Relaxed structures from a DFT study of C on O's site in BaTiO3 (R3m)

They can include metastable forms and reference structures, such as a clean host or a free molecule. Learned potentials proposed many of the starting structures, and made any amorphous part.

A periodic cell (Ba12CO35Ti12, charge -2), relaxed in r2SCAN:
60
Lattice="-5.6797 6.5584 -4.6628 2.8399 8.198 4.6628 5.6797 6.5584 -4.6628" pbc="T T T"
Ba 0.002 13.122 -9.314
Ba -0.001 9.827 -6.973
O -2.819 9.83 -6.936
O 2.836 9.817 -6.902
O -1.396 12.307 -6.905
O 1.391 12.303 -6.915
O 0.037 14.697 -6.928
Ti 0.002 13.11 -5.893
Ti -2.895 8.231 -5.822
O -4.162 8.969 -4.679
O 4.273 8.979 -4.65
Ba 2.821 11.489 -4.659
O -2.83 6.528 -4.586
O 2.843 6.535 -4.575
Ba -0.006 6.565 -4.648
O -1.381 9.016 -4.594
O 1.41 9.026 -4.576
Ba -2.84 11.47 -4.642
O -0.001 11.457 -4.577
O -1.436 13.946 -4.59
O 1.435 13.95 -4.588
O 4.244 13.956 -4.585
Ba 0.009 16.382 -4.61
O 2.841 16.409 -4.604
Ti 0.024 9.841 -3.526
Ti 2.805 14.731 -3.484
Ti 5.564 9.893 -3.417
Ba -0.002 3.277 -2.298
O 1.401 5.752 -2.254
Ba -2.836 8.196 -2.311
O -0.003 8.183 -2.251
Ba 2.818 8.169 -2.313
O -4.203 10.658 -2.275
O -1.439 10.67 -2.257
O 1.365 10.656 -2.262
C 4.253 10.656 -2.28
Ba -0.009 13.12 -2.31
Ba 5.679 13.149 -2.324
O 2.806 13.16 -2.266
O -1.389 15.568 -2.274
O 1.457 15.576 -2.284
O -1.411 5.758 -2.243
O -2.837 13.099 -2.244
O 4.29 15.595 -2.244
Ti -0.016 6.514 -1.197
Ti -2.842 11.441 -1.218
Ti 2.881 11.429 -1.226
Ti 5.705 16.409 -1.202
O 0.031 4.934 0.017
Ba -0.019 9.823 0.023
O 1.448 7.392 0.085
O 2.814 9.815 0.118
O -1.414 12.31 0.086
O 1.353 12.324 0.134
O 4.261 12.336 0.117
O 7.069 12.318 0.071
Ti 2.839 8.193 1.115
Ti -0.012 13.105 1.103
Ti 5.665 13.1 1.108
O 1.41 9.026 2.401

A periodic cell (Ba12CO35Ti12), relaxed in r2SCAN:
60
Lattice="-5.6797 6.5584 -4.6628 2.8399 8.198 4.6628 5.6797 6.5584 -4.6628" pbc="T T T"
Ba 0.009 9.819 -6.964
O -2.815 9.832 -6.86
O 2.802 9.82 -6.909
O -1.385 12.401 -6.895
O 1.334 12.458 -6.904
Ti -0.021 12.935 -5.676
O 4.319 9.027 -4.725
Ba 2.825 11.448 -4.657
O -2.82 6.527 -4.573
O 2.852 6.531 -4.588
O -4.221 8.968 -4.559
O -1.401 9.011 -4.578
O 1.399 8.999 -4.596
Ba -2.816 11.458 -4.649
O 0.005 11.472 -4.619
O -1.407 13.931 -4.557
O 1.403 13.971 -4.605
O 4.233 13.955 -4.603
O 2.858 16.362 -4.569
O 1.419 18.876 -4.554
Ba 2.843 21.289 -4.647
Ba 0.068 16.429 -4.466
Ti 5.679 9.906 -3.74
Ti 2.87 14.752 -3.551
Ti 0.032 9.724 -3.444
O 1.367 5.752 -2.258
Ba 2.731 8.108 -2.33
Ba -2.85 8.201 -2.302
O -0.054 8.197 -2.279
O 1.357 10.597 -2.303
O -4.151 10.718 -2.293
O -1.419 10.681 -2.252
O 2.903 12.99 -2.296
Ba 0.039 13.1 -2.269
Ba 5.705 13.108 -2.318
O 4.277 15.552 -2.269
O -1.421 5.749 -2.246
C 4.379 10.374 -2.191
O -2.809 13.127 -2.225
O -1.378 15.591 -2.222
O 1.446 15.555 -2.224
O 5.063 9.107 -2.123
Ti -2.83 11.471 -1.254
Ti -0.034 6.494 -1.229
Ti 2.955 11.357 -1.239
Ti 0.016 16.382 -1.166
Ti 5.693 16.387 -1.247
O 0.005 4.998 -0.003
Ba 0.011 9.836 0.025
Ba 2.851 14.712 -0.025
O 1.463 7.388 0.08
O 2.839 9.796 0.109
O -1.398 12.32 0.108
O 1.373 12.297 0.114
O 4.304 12.322 0.129
Ti 2.846 8.169 1.103
Ti 0.013 13.093 1.091
Ti 5.685 13.119 1.097
Ba 2.857 11.448 2.282
O 1.391 9.017 2.394

A periodic cell (Ba12CO35Ti12, atomic moments summing to 1.1 μB), relaxed in r2SCAN:
60
Lattice="-5.6797 6.5584 -4.6628 2.8399 8.198 4.6628 5.6797 6.5584 -4.6628" pbc="T T T"
Ba -0.014 9.826 -6.986
O -2.828 9.814 -6.918
O 2.832 9.813 -6.889
O -1.389 12.307 -6.903
O 1.404 12.303 -6.909
O 0.027 14.713 -6.921
O 1.474 17.216 -6.922
Ti -0.011 13.121 -5.903
Ba -0.012 6.573 -4.652
Ba -2.833 11.472 -4.662
Ba 2.821 11.488 -4.665
O -2.834 6.518 -4.573
O 2.839 6.535 -4.567
O -4.186 8.981 -4.622
O -1.368 9.029 -4.576
O 1.414 9.036 -4.562
O 4.307 9.018 -4.592
O 0.006 11.458 -4.572
O 1.442 13.947 -4.575
O 4.237 13.942 -4.558
Ba 0.017 16.382 -4.624
O 2.84 16.372 -4.573
Ti 0 9.841 -3.567
Ti 5.695 9.826 -3.596
Ti 2.814 14.753 -3.552
Ba -0.01 3.28 -2.319
Ba -2.83 8.198 -2.325
Ba 2.816 8.167 -2.323
C 4.28 10.644 -2.256
Ba -0.024 13.125 -2.329
Ba 5.689 13.14 -2.328
O -1.39 15.582 -2.256
O 1.414 15.573 -2.255
O -1.401 5.758 -2.228
O 1.395 5.754 -2.243
O 0.001 8.176 -2.233
O -1.433 10.677 -2.242
O 1.432 10.675 -2.231
O -2.834 13.095 -2.243
O 2.83 13.094 -2.232
O 4.286 15.59 -2.234
Ti -0.011 6.553 -1.235
Ti -2.848 11.464 -1.246
Ti 2.722 11.527 -1.156
Ti -0.033 16.408 -1.222
Ti 5.67 16.397 -1.235
Ba -0.028 9.824 0.014
Ba 8.509 14.747 -0.004
O 0.023 4.886 0.071
O 1.448 7.392 0.094
O 4.237 7.401 0.072
O 2.828 9.819 0.099
O -1.403 12.309 0.099
O 1.385 12.309 0.134
O 4.272 12.315 0.099
O 7.069 12.309 0.073
Ti 2.83 8.197 1.092
Ti -0.047 13.13 1.115
Ti 5.668 13.105 1.086
O 1.395 9.031 2.419

A periodic cell (Ba12CO35Ti12, charge +2), relaxed in r2SCAN:
60
Lattice="-5.6797 6.5584 -4.6628 2.8399 8.198 4.6628 5.6797 6.5584 -4.6628" pbc="T T T"
Ba -0.029 9.851 -7.004
O 1.403 12.294 -6.989
O 0.045 14.746 -6.953
O -2.814 9.803 -6.94
O -1.394 12.323 -6.937
O 2.857 9.771 -6.833
Ti -0.06 13.193 -5.939
Ba 2.691 11.579 -4.763
O -4.24 8.953 -4.661
Ba -2.759 11.501 -4.703
O -2.822 6.48 -4.594
O 2.859 6.596 -4.584
O -1.388 9.013 -4.588
O 1.419 8.98 -4.606
O 0.002 11.421 -4.597
O -1.418 13.946 -4.627
O 4.223 13.905 -4.599
O 1.413 13.951 -4.622
O 2.851 16.349 -4.598
Ba 0.028 16.412 -4.635
Ti 0.002 9.834 -3.599
Ti 2.797 14.751 -3.624
Ti 6.024 9.939 -3.485
O 4.035 9.806 -3.448
C 4.269 10.514 -2.412
Ba -0.001 13.133 -2.356
O -1.421 5.699 -2.261
Ba -2.777 8.177 -2.346
O 1.421 10.626 -2.262
O -4.115 10.67 -2.27
O 2.865 12.998 -2.276
Ba 5.707 13.135 -2.317
O 4.234 15.528 -2.309
O -1.375 15.576 -2.277
O 1.425 15.554 -2.278
O 1.364 5.703 -2.249
Ba 2.664 8.037 -2.239
O -0.023 8.112 -2.228
O -1.388 10.668 -2.25
O -2.791 13.09 -2.237
Ti 5.494 16.302 -1.307
Ti 0.001 16.393 -1.28
Ti -0.056 6.503 -1.233
Ti -2.71 11.514 -1.217
Ti 2.664 11.503 -1.168
Ba -0.011 9.804 0.002
Ba 2.803 14.73 0.004
Ba -2.833 14.755 -0.001
O 0.061 4.866 0.077
O 1.454 7.393 0.142
O 2.86 9.799 0.071
O -1.41 12.275 0.084
O 1.383 12.256 0.079
O 4.29 12.304 0.059
O 7.072 12.326 0.065
Ti 2.845 8.21 1.108
Ti 5.672 13.091 1.056
Ti -0.054 13.161 1.13
Ba 2.844 11.463 2.318
O 1.411 9.063 2.483

A periodic cell (Ba12CO35Ti12, charge +2, atomic moments summing to 1.3 μB), relaxed in r2SCAN:
60
Lattice="-5.6797 6.5584 -4.6628 2.8399 8.198 4.6628 5.6797 6.5584 -4.6628" pbc="T T T"
Ba -0.026 9.854 -7.006
O 1.414 12.287 -6.981
O 0.081 14.726 -6.963
O -2.83 9.809 -6.938
O -1.384 12.319 -6.936
O 2.862 9.773 -6.839
Ti -0.04 13.186 -5.932
O -4.256 8.964 -4.658
Ba -2.75 11.509 -4.693
Ba 2.722 11.574 -4.747
Ba 0.006 16.401 -4.656
Ba 2.84 21.283 -4.665
O -2.828 6.492 -4.587
Ba -0.032 6.54 -4.648
O 2.854 6.583 -4.58
O -1.385 9.019 -4.581
O 1.423 8.987 -4.592
O 0.01 11.421 -4.589
O -1.419 13.949 -4.627
O 4.225 13.904 -4.591
O 1.416 13.953 -4.617
O 2.843 16.358 -4.596
Ti 0.016 9.828 -3.6
Ti 2.801 14.733 -3.611
Ti -2.883 4.97 -3.526
O 4.08 9.74 -3.535
Ti 6.061 9.907 -3.511
C 4.13 10.494 -2.469
Ba -0.006 13.125 -2.357
O -1.415 5.705 -2.265
O 1.374 5.701 -2.262
Ba -2.761 8.181 -2.323
O -4.181 10.657 -2.269
O 2.806 13.103 -2.254
Ba 5.694 13.113 -2.334
O 4.242 15.546 -2.301
O -1.377 15.574 -2.262
O 1.411 15.582 -2.278
Ba 2.686 8.041 -2.221
O -0.01 8.118 -2.224
O -1.414 10.668 -2.243
O 1.437 10.65 -2.25
O -2.81 13.076 -2.233
Ti 5.508 16.31 -1.3
Ti 0.024 16.384 -1.296
Ti -0.027 6.499 -1.229
Ti -2.709 11.514 -1.189
Ti 2.687 11.543 -1.17
Ba 0.002 9.805 -0.003
O 4.287 12.295 0.032
O 0.098 4.862 0.062
O 1.446 7.384 0.14
O 2.83 9.8 0.116
O -1.412 12.275 0.076
O 1.388 12.271 0.066
O 7.066 12.316 0.066
Ti 2.831 8.216 1.111
Ti 5.674 13.091 1.059
Ba 2.836 11.471 2.301
O 1.408 9.056 2.5

A periodic cell (Ba12CO35Ti12, charge +4), relaxed in r2SCAN:
60
Lattice="-5.6797 6.5584 -4.6628 2.8399 8.198 4.6628 5.6797 6.5584 -4.6628" pbc="T T T"
O -1.385 12.289 -6.97
O -2.818 9.787 -6.93
Ba 0.072 9.848 -6.945
O 2.847 9.807 -6.889
O 1.432 12.294 -6.92
O 0.066 14.751 -6.937
Ti -2.699 8.23 -5.823
Ti 0.14 13.219 -5.831
Ba -2.759 11.522 -4.661
Ba 2.869 11.508 -4.651
O -2.826 6.536 -4.554
Ba 0.076 6.571 -4.64
O -4.195 9.024 -4.559
O -1.404 8.995 -4.61
O 1.414 9.024 -4.577
O 4.257 9.015 -4.579
O 0.001 11.428 -4.589
O 1.436 13.885 -4.63
O -1.408 13.964 -4.622
O 2.85 16.34 -4.593
O 1.484 18.806 -4.596
O 4.257 13.925 -4.549
Ba 0.202 16.242 -4.374
Ti 5.702 9.707 -3.753
Ti 0.018 9.848 -3.607
Ti 3.096 4.987 -3.453
Ti 2.986 14.755 -3.504
Ti -2.756 5.078 -3.401
Ba 5.871 13.358 -2.393
O -1.42 5.718 -2.252
O 1.426 5.684 -2.323
O 0.02 8.117 -2.254
Ba -2.731 8.194 -2.273
Ba 2.864 8.188 -2.312
O -1.547 10.631 -2.261
O 1.327 10.627 -2.299
O 2.755 13.071 -2.278
Ba -0.061 13.177 -2.347
O -1.435 15.559 -2.296
O 4.278 15.565 -2.275
O -2.859 13.015 -2.248
O 1.438 15.553 -2.178
O 5.438 10.776 -2.027
C 4.374 11.204 -1.462
Ti 5.72 16.451 -1.255
Ti 0.162 6.58 -1.218
Ti 2.414 11.573 -1.218
Ti -2.609 11.602 -1.01
O 4.45 11.956 -0.389
O 1.451 7.348 -0.007
Ba -0.004 9.8 0.022
O 2.799 9.804 0.029
Ba -2.77 14.754 -0.015
O 0.052 4.827 0.106
O -1.351 12.295 0.061
O 1.411 12.332 0.15
O 5.7 14.649 0.07
Ti 2.958 8.296 1.093
Ba 2.913 11.48 2.283
O 1.431 9.1 2.41

A periodic cell (Ba12CO35Ti12, charge -1, atomic moments summing to 0.6 μB), relaxed in r2SCAN:
60
Lattice="-5.6797 6.5584 -4.6628 2.8399 8.198 4.6628 5.6797 6.5584 -4.6628" pbc="T T T"
Ba 0 13.111 -9.315
Ba -0.001 9.827 -6.976
O -2.809 9.818 -6.918
O 2.829 9.818 -6.903
O -1.395 12.319 -6.901
O 1.385 12.321 -6.915
O 0.009 14.743 -6.919
Ti -0.015 13.105 -5.891
Ti -2.899 8.231 -5.837
Ba -0.003 6.57 -4.655
O -4.172 8.967 -4.659
O 4.293 8.966 -4.658
Ba 2.812 11.483 -4.67
O -2.824 6.525 -4.582
O 2.842 6.535 -4.572
O -1.38 9.024 -4.583
O 1.407 9.038 -4.569
O -0.007 11.471 -4.583
O 4.26 13.937 -4.58
O -1.434 13.956 -4.593
O 1.45 13.952 -4.584
Ba 0.015 16.394 -4.605
O 2.854 16.389 -4.592
Ti 0.012 9.85 -3.54
Ti 5.607 9.853 -3.494
Ti 2.802 14.759 -3.515
Ba -0.009 3.284 -2.307
Ba -2.84 8.188 -2.314
Ba 2.805 8.171 -2.33
C 4.259 10.645 -2.27
O -4.175 10.654 -2.272
O -1.435 10.675 -2.254
O -2.829 13.11 -2.251
Ba -0.008 13.136 -2.32
O 2.844 13.08 -2.253
Ba 5.685 13.145 -2.313
O -1.384 15.582 -2.269
O 1.47 15.552 -2.283
O 1.393 5.748 -2.225
O -1.407 5.751 -2.233
O -0.008 8.171 -2.241
O 1.352 10.665 -2.246
O 4.294 15.584 -2.241
Ti -0.036 6.55 -1.212
Ti -2.841 11.45 -1.232
Ti 2.807 11.461 -1.194
Ti 5.702 16.406 -1.22
Ba 2.835 4.919 0.012
Ba -0.021 9.822 0.028
O 0.005 4.887 0.084
O 1.454 7.393 0.09
O 2.838 9.827 0.075
O -1.405 12.312 0.088
O 1.361 12.32 0.128
O 4.26 12.343 0.142
O 7.069 12.314 0.074
Ti 2.837 8.18 1.105
Ti -0.022 13.114 1.103
Ti 5.66 13.106 1.1
O 1.412 9.03 2.39

A periodic cell (Ba12CO35Ti12, charge +1, atomic moments summing to 0.6 μB), relaxed in r2SCAN:
60
Lattice="-5.6797 6.5584 -4.6628 2.8399 8.198 4.6628 5.6797 6.5584 -4.6628" pbc="T T T"
Ba 0.011 13.104 -9.31
Ba -0.027 9.847 -7.002
O -2.83 9.813 -6.943
O -1.405 12.309 -6.937
O 1.393 12.288 -6.95
O 0.085 14.712 -6.931
O 2.86 9.779 -6.83
Ti -0.025 13.163 -5.946
O -4.26 8.958 -4.663
Ba -2.764 11.503 -4.697
Ba 2.733 11.557 -4.735
Ba 0.007 16.399 -4.664
O -2.832 6.494 -4.587
O 2.858 6.589 -4.585
O -1.401 9.018 -4.577
O 1.403 8.974 -4.61
O 0.003 11.418 -4.582
O 4.225 13.909 -4.597
O 1.412 13.951 -4.604
O 2.843 16.362 -4.598
O 4.071 9.71 -3.582
Ti 0.007 9.821 -3.588
Ti 2.794 14.729 -3.599
Ti 5.984 9.957 -3.484
C 4.217 10.496 -2.472
O -1.414 5.714 -2.257
O 1.379 5.718 -2.274
Ba -2.786 8.169 -2.339
O 1.409 10.643 -2.262
O -4.141 10.675 -2.255
Ba -0.002 13.126 -2.344
O 2.816 13.095 -2.273
Ba 5.697 13.121 -2.324
O 4.249 15.543 -2.302
O -1.382 15.577 -2.271
O 1.413 15.582 -2.274
O -0.01 8.132 -2.226
Ba 2.713 8.07 -2.24
O -1.403 10.664 -2.246
O -2.806 13.089 -2.23
Ti 5.508 16.309 -1.287
Ti -0.008 16.392 -1.27
Ti -0.035 6.5 -1.23
Ti -2.728 11.503 -1.202
Ti 2.76 11.462 -1.245
Ba 0 9.811 0.011
O 4.29 12.294 0.025
Ba 2.803 14.725 0.007
O 0.11 4.904 0.054
O 1.445 7.399 0.138
O 4.244 7.391 0.052
O 2.831 9.812 0.101
O -1.417 12.278 0.092
O 1.357 12.279 0.085
O 7.065 12.323 0.071
Ti 2.846 8.21 1.111
Ti -0.013 13.126 1.107
Ti 5.673 13.092 1.069
Ba 2.842 11.478 2.308
O 1.416 9.068 2.508

A periodic cell (Ba12CO35Ti12, charge +3, atomic moments summing to 0.7 μB), relaxed in r2SCAN:
60
Lattice="-5.6797 6.5584 -4.6628 2.8399 8.198 4.6628 5.6797 6.5584 -4.6628" pbc="T T T"
O 1.396 12.313 -6.998
O 0.021 14.776 -6.989
O -2.808 9.797 -6.94
O -1.385 12.333 -6.938
O 2.851 9.775 -6.839
Ti -0.068 13.204 -5.939
Ba 2.674 11.597 -4.781
Ba -0.025 6.542 -4.65
O -4.23 8.96 -4.659
Ba -2.75 11.505 -4.702
O -2.823 6.488 -4.591
O 2.858 6.585 -4.586
O -1.371 9.015 -4.585
O 1.441 8.995 -4.589
O 0.002 11.429 -4.602
O 4.227 13.896 -4.595
O -1.416 13.955 -4.636
O 1.417 13.962 -4.634
Ba 0.034 16.407 -4.623
O 2.853 16.35 -4.601
Ti 0.019 9.838 -3.606
Ti 2.813 14.751 -3.635
Ti -2.91 4.991 -3.514
Ti 6.106 9.885 -3.496
O 4.023 9.831 -3.412
C 4.18 10.522 -2.416
Ba 0.001 13.129 -2.369
O -1.431 5.696 -2.265
Ba -2.748 8.181 -2.329
O -4.157 10.654 -2.279
O 2.872 12.992 -2.264
Ba 5.716 13.134 -2.325
O 4.235 15.533 -2.307
O -1.369 15.579 -2.272
O 1.427 15.552 -2.282
Ba 2.814 18.054 -2.346
O 1.359 5.684 -2.237
Ba 2.632 7.996 -2.23
O -0.025 8.096 -2.222
O 1.437 10.633 -2.241
O -1.406 10.673 -2.248
O -2.793 13.086 -2.249
Ti 5.503 16.309 -1.313
Ti 0.036 16.379 -1.299
Ti -0.055 6.49 -1.234
Ti -2.689 11.529 -1.199
Ti 2.622 11.543 -1.097
Ba -0.007 9.794 -0.003
Ba -2.84 14.722 -0.02
O 0.035 4.816 0.096
O 1.458 7.384 0.145
O 2.875 9.806 0.053
O -1.412 12.279 0.072
O 1.378 12.271 0.079
O 4.285 12.298 0.059
O 7.068 12.316 0.056
Ti 5.672 13.082 1.049
Ti 2.842 8.207 1.105
Ba 2.843 11.466 2.313
O 1.411 9.063 2.477

A periodic cell (Ba12CO35Ti12, charge +6), relaxed in r2SCAN:
60
Lattice="-5.6797 6.5584 -4.6628 2.8399 8.198 4.6628 5.6797 6.5584 -4.6628" pbc="T T T"
Ba -0.003 9.842 -6.993
O 1.364 12.3 -6.963
O 2.812 9.818 -6.923
Ti -2.747 8.239 -5.839
Ti 0.092 13.128 -5.824
Ba 0.005 6.585 -4.682
Ba 2.841 11.513 -4.663
O 4.2 13.979 -4.683
O -2.869 6.51 -4.581
O -4.271 9.01 -4.567
O -1.447 9.007 -4.641
O 1.376 9.025 -4.615
O 4.216 9.002 -4.558
O -0.034 11.428 -4.617
O 1.39 13.826 -4.632
O 2.763 16.352 -4.619
Ba -0.044 15.971 -4.372
Ti 5.682 9.68 -3.671
Ti 0.018 9.842 -3.642
Ti 2.892 14.85 -3.543
Ti -2.811 5.076 -3.425
Ti 2.836 5.099 -3.279
Ba 5.647 13.454 -2.597
Ba -0.02 3.263 -2.299
O -1.476 5.717 -2.308
O 1.345 5.667 -2.314
O 4.216 5.71 -2.29
Ba -2.841 8.212 -2.305
O -0.033 8.164 -2.314
Ba 2.805 8.188 -2.29
O -1.492 10.639 -2.306
O 1.483 10.64 -2.294
Ba 0.021 13.112 -2.303
O 4.197 15.624 -2.335
O -0.054 17.954 -2.303
O 5.623 8.232 -2.214
O 2.942 12.978 -2.234
O 1.393 15.524 -2.228
O 6.558 10.933 -1.814
Ti 5.674 16.485 -1.259
Ti -0.004 6.713 -1.212
Ti -2.601 11.535 -1.178
Ti 2.61 11.506 -1.139
C 6.082 11.638 -0.832
O 4.823 11.801 -0.601
O 1.351 7.375 -0.076
Ba 2.804 4.955 0.039
O 2.903 9.84 0.012
Ba 0.021 9.878 -0.001
O 6.933 12.182 -0.025
O -1.459 12.269 0.018
Ba 8.486 14.737 -0.013
O 4.154 7.316 0.098
O 1.483 12.296 0.056
O 5.614 14.598 0.081
O -0.069 4.806 0.26
Ti 2.899 8.224 1.18
O 2.748 6.482 2.403
O 4.156 8.942 2.408
O 1.359 9.091 2.387

A periodic cell (Ba12CO35Ti12, charge +6), relaxed in r2SCAN:
60
Lattice="-5.6797 6.5584 -4.6628 2.8399 8.198 4.6628 5.6797 6.5584 -4.6628" pbc="T T T"
Ba 0.002 13.148 -9.264
O 1.443 12.337 -7.004
O -2.844 9.801 -6.916
Ba 0.025 9.896 -6.944
O -1.397 12.213 -6.918
O 2.87 9.777 -6.84
Ti -0.001 13.241 -5.755
Ba 2.872 11.882 -4.848
O -2.82 6.537 -4.591
Ba 0.024 6.581 -4.63
O -1.399 9.03 -4.593
O -1.356 13.876 -4.553
O 1.405 14.016 -4.634
O 4.259 14.048 -4.592
Ba 0.035 16.418 -4.591
O 2.85 16.406 -4.563
O 1.43 18.857 -4.59
O 2.852 6.529 -4.534
O 0.094 11.412 -4.51
O 1.606 9.109 -4.407
O 3.801 9.252 -4.198
C 2.622 9.58 -3.757
Ti 2.853 14.875 -3.567
Ti 2.964 4.968 -3.484
Ti -2.911 5.077 -3.504
Ti -0.266 9.88 -3.507
Ti 5.904 9.861 -3.497
O 2.428 10.311 -2.717
Ba 0.012 3.341 -2.293
O -1.374 5.818 -2.321
O 0.078 8.237 -2.25
Ba -2.849 8.263 -2.298
O 7.012 10.647 -2.263
O -1.37 10.668 -2.252
O 2.866 12.967 -2.262
Ba 5.697 13.142 -2.322
Ba 0.023 13.165 -2.308
O -1.399 15.58 -2.257
O 1.429 15.593 -2.258
O 1.357 5.709 -2.202
O 5.581 8.212 -2.236
O -2.822 13.082 -2.207
O 4.271 15.598 -2.238
Ba 2.854 7.813 -1.962
Ti 5.683 16.331 -1.36
Ti -0.013 6.619 -1.254
Ti 0.011 16.396 -1.31
Ti -2.799 11.64 -1.075
Ti 2.839 11.653 -0.955
O 2.873 9.779 0.029
Ba 0.002 9.851 0.019
O 4.272 12.241 0.007
O 1.428 12.252 0.008
O 1.351 2.461 0.057
Ba 2.816 4.945 0.052
O -1.412 12.308 0.062
O -0.128 4.835 0.172
O 1.451 7.388 0.188
Ti 2.829 8.256 1.181
O 1.466 9.049 2.447

A periodic cell (Ba12CO35Ti12, charge -2), relaxed in r2SCAN:
60
Lattice="-5.6797 6.5584 -4.6628 2.8399 8.198 4.6628 5.6797 6.5584 -4.6628" pbc="T T T"
Ba 0.01 13.093 -9.285
Ba -0.001 9.817 -6.956
O 2.778 9.847 -6.976
O 1.34 12.282 -6.962
O -0.009 14.691 -6.981
Ti 2.922 8.157 -5.764
Ti 0.068 13.09 -5.805
Ti -2.825 8.177 -5.696
O -2.876 6.563 -4.656
O 2.791 6.596 -4.667
O -4.219 8.962 -4.729
O -1.472 8.989 -4.674
O 4.218 8.971 -4.709
O 1.339 13.896 -4.674
O 2.801 16.408 -4.659
Ba 0.003 6.543 -4.61
O 1.368 9.036 -4.616
Ba -2.834 11.459 -4.621
O -0.056 11.474 -4.649
Ba 2.839 11.485 -4.644
O 4.203 13.94 -4.629
Ba 0.021 16.378 -4.604
Ti -2.78 4.859 -3.438
Ti 0.077 9.812 -3.434
Ti 2.877 14.751 -3.399
Ti 5.63 9.864 -3.344
Ba 0.014 3.261 -2.299
O 2.81 3.297 -2.342
O -1.499 5.726 -2.328
O 4.18 5.713 -2.332
O 1.348 5.758 -2.289
Ba 2.842 8.149 -2.283
Ba -2.838 8.184 -2.273
O -0.053 8.231 -2.333
O -4.25 10.633 -2.325
O 1.324 10.65 -2.318
C 4.235 10.64 -2.3
O -1.464 10.669 -2.293
Ba 0.001 13.117 -2.291
Ba 5.7 13.119 -2.284
O 2.773 13.157 -2.309
O 1.411 15.559 -2.331
O 4.194 15.562 -2.337
Ti -2.777 11.449 -1.157
Ti 2.947 11.434 -1.17
Ti 0.054 6.506 -1.091
O -0.015 4.936 -0.035
O 1.342 7.357 0.002
O 4.188 7.372 0.04
Ba -0.002 9.822 0.041
O -1.502 12.28 0.005
O 7.029 12.316 0.041
O 2.765 9.801 0.076
O 1.297 12.32 0.077
O 4.202 12.328 0.068
Ti 2.915 8.21 1.189
Ti 5.724 13.042 1.21
O 4.203 8.972 2.317
O 2.791 6.548 2.353
O 1.356 9.022 2.368

A periodic cell (Ba26CO77Ti26, charge -2), relaxed in r2SCAN:
130
Lattice="-2.8399 11.4772 -4.6628 -8.5196 -1.6396 -9.3255 -5.6797 6.5584 9.3255" pbc="T T T"
O -9.913 4.112 -11.591
O -9.951 9.004 -11.579
Ti -11.344 9.818 -10.58
O -8.478 3.286 -9.329
O -9.959 5.756 -9.255
Ba -8.521 8.188 -9.339
O -11.357 8.18 -9.247
O -12.803 10.671 -9.248
O -9.909 10.668 -9.245
O -7.123 10.666 -9.248
Ti -11.357 6.512 -8.233
Ti -8.497 11.479 -8.244
Ti -8.634 1.694 -8.135
C -9.932 2.448 -6.964
Ba -8.516 4.931 -7.005
Ba -11.351 9.834 -7.015
Ba -5.676 9.844 -7.005
O -8.48 -0.072 -6.938
O -7.025 2.457 -6.943
O -5.674 4.893 -6.915
O -11.389 4.97 -6.944
O -12.81 7.409 -6.916
O -9.905 7.401 -6.913
O -7.109 7.404 -6.915
O -8.51 9.815 -6.914
O -12.754 12.305 -6.909
O -9.953 12.301 -6.907
Ti -11.309 3.244 -5.937
Ti -5.689 3.273 -5.922
Ti -8.516 8.2 -5.921
Ti -11.342 13.117 -5.905
Ba -8.503 1.632 -4.652
Ba -11.365 6.546 -4.671
Ba -5.686 6.543 -4.675
Ba -14.191 11.474 -4.671
Ba -8.509 11.489 -4.676
O -5.671 1.613 -4.588
O -9.932 4.128 -4.569
O -7.118 4.103 -4.587
O -4.227 4.113 -4.586
O -8.514 6.538 -4.594
O -12.75 9.028 -4.585
O -9.949 9.033 -4.595
O -7.073 9.023 -4.578
O -4.28 9.021 -4.574
O -11.347 11.444 -4.586
O -5.683 11.433 -4.58
O -15.596 13.937 -4.583
O -12.795 13.927 -4.581
O -9.93 13.943 -4.586
Ti -8.562 4.933 -3.572
Ti -2.836 4.916 -3.593
Ti -11.353 9.824 -3.591
Ti -5.671 9.826 -3.589
Ti -14.192 14.733 -3.578
O -4.247 0.825 -2.263
O -8.513 3.241 -2.252
Ba -11.359 3.288 -2.338
Ba -5.681 3.275 -2.344
O -2.845 3.255 -2.267
O -12.758 5.737 -2.281
O -9.91 5.721 -2.279
O -7.062 5.758 -2.251
O -4.284 5.758 -2.262
Ba -14.194 8.193 -2.317
O -11.336 8.172 -2.294
Ba -8.529 8.181 -2.343
O -5.681 8.171 -2.253
Ba -2.827 8.192 -2.335
O -12.782 10.672 -2.28
O -4.233 10.659 -2.251
O -14.186 13.088 -2.256
Ba -11.351 13.114 -2.342
Ba -5.686 13.098 -2.349
O -9.915 10.659 -2.245
O -7.127 10.651 -2.244
O -8.522 13.072 -2.246
O -12.76 15.587 -2.248
Ti -5.677 6.556 -1.259
Ti -8.518 11.463 -1.258
Ti -2.8 1.656 -1.247
Ti -11.418 6.581 -1.229
Ti -14.187 11.425 -1.245
O -1.411 2.418 -0.006
Ba -14.188 4.933 -0.006
Ba -8.525 4.913 -0.019
Ba -2.843 4.918 -0.019
O -12.66 7.311 -0.02
Ba -11.372 9.816 -0.011
Ba -5.666 9.832 -0.015
Ba -8.511 14.759 -0.018
O -4.292 2.467 0.071
O -11.337 4.853 0.07
O -5.688 4.896 0.067
O -9.877 7.39 0.072
O -7.103 7.393 0.088
O -4.238 7.395 0.069
O -8.515 9.812 0.082
O -12.744 12.313 0.082
O -9.957 12.304 0.087
O -7.075 12.301 0.086
O -11.351 14.728 0.083
O -5.705 14.725 0.108
Ti -5.646 3.301 1.089
Ti -8.517 8.194 1.073
Ti -11.354 13.112 1.071
Ti -5.676 13.117 1.076
Ba -5.664 6.547 2.33
Ba -11.363 6.551 2.303
Ba -8.519 11.469 2.315
O -7.141 4.109 2.408
O -4.322 4.09 2.378
O -8.518 6.533 2.41
O -9.941 9.029 2.415
O -7.069 9.031 2.413
O -5.683 11.453 2.418
O -9.913 13.944 2.414
O -7.128 13.943 2.422
O -8.532 16.364 2.426
Ti -8.512 4.92 3.403
Ti -5.676 9.83 3.408
Ti -8.515 14.753 3.407
O -7.102 5.746 4.734
Ba -8.517 8.195 4.655
O -5.694 8.19 4.741
O -7.122 10.676 4.745
O -8.522 13.087 4.742
O -4.342 5.767 4.781
Ti -5.682 6.563 5.736
O -7.136 7.377 7.06
